Crystal record: In5AlAs6 (P-4m2)

This crystal was derived from In5AlP6 (P-4m2; itself made from InP by substitution) by replacing P by As.

We optimised the atoms and lattice with plane-wave PBEsol in VASP, keeping the symmetry. We then ran the hybrid HSE06 (VASP) and r2SCAN (VASP) on the result. For comparison we relaxed it with the machine-learned potential PET-MAD-S 1.6.

Computing times, on virtual CPUs of a shared server
Method | k-points | One run
PBEsol (VASP) | 6×6×2 | 3.8 min on 1 CPU
r2SCAN (VASP) | 6×6×2 | 17 min on 2 CPUs
HSE06 (VASP) | 3×3×1 | 4.6 min on 2 CPUs
PET-MAD-S 1.6 | n/a | under 1 s on 1 CPU
One run is the wall time to compute the 12-atom cell from scratch, at fixed geometry with those k-points, plus any analysis of its bands, orbitals and charges, which differs between methods.

data_In5AlAs6
_symmetry_space_group_name_H-M 'P-4m2'
_symmetry_Int_Tables_number 115
_cell_length_a 4.26
_cell_length_b 4.26
_cell_length_c 18.037
_cell_angle_alpha 90
_cell_angle_beta 90
_cell_angle_gamma 90
loop_
_atom_site_label
_atom_site_fract_x
_atom_site_fract_y
_atom_site_fract_z
Al1 0 0 0.5
As1 0.5 0 0.0854
As2 0 0.5 0.2561
As3 0.5 0 0.4275
In1 0 0 0.1707
In2 0.5 0.5 0
In3 0.5 0.5 0.3414

Al has 4 As at 2.50 Å; In has 4 As at 2.63 to 2.64 Å.

At 0 K, PET-MAD-S 1.6 finds no imaginary vibration in a supercell of 48 atoms.

Band gap (eV): PBEsol gives 0.00, HSE06 gives 0.80, r2SCAN gives 0.45
Formation energy (eV/atom): PBEsol gives −0.225, PET-MAD-S 1.6 gives −0.410
Volume per atom (Å³): PBEsol gives 27.28, PET-MAD-S 1.6 gives 27.41
Bulk modulus (GPa): PET-MAD-S 1.6 gives 58

It has no band gap in PBEsol. The tight-binding model GFN1-xTB has no result, as it failed a test of convergence.